Relaxed structures: TaNbW2S8

In TaNbW2S8, every Nb atom was replaced by V or Sn. Each began in the structure of TaNbW2S8, and the atoms and the lattice relaxed within its symmetry.

TaVW2S8 (Pmm2), held on the lattice of TaNbW2S8, spin-polarized, relaxed in PBE+D3(BJ) (VASP):
{"group": "Pmm2", "cell": {"a": 3.224, "b": 12.014, "c": 5.59}, "sites": [["S", "2g", 0, 0.1256, 0.6758], ["S", "2g", 0, 0.3711, 0.3332], ["S", "2h", 0.5, 0.1291, 0.1576], ["S", "2h", 0.5, 0.3711, 0.833], ["Ta", "1a", 0, 0, 0.3344], ["V", "1c", 0.5, 0, 0.8339], ["W", "1b", 0, 0.5, 0.6664], ["W", "1d", 0.5, 0.5, 0.1663]]}
